Relaxed structures: Ce2TeI2

A second layer was laid on a sheet of Ce2TeI2, in different stackings. The atoms and the in-plane lattice relaxed, and the threefold axis kept the layers from sliding.

A sheet of Ce2TeI2, two layers, parallel, I over I, spin-polarized, relaxed in PBE+D3(BJ) (VASP):
10
Lattice="4.3434 0 0 -2.1717 3.7615 0 0 0 32.0565" pbc="T T F"
I 0 2.508 6.326
Ce 2.172 1.254 8.361
Te 0 0 10.17
Ce 0 2.508 11.978
I 2.172 1.254 14.007
I 2.172 1.254 18.049
Ce 0 0 20.078
Te 0 2.508 21.887
Ce 2.172 1.254 23.696
I 0 0 25.731
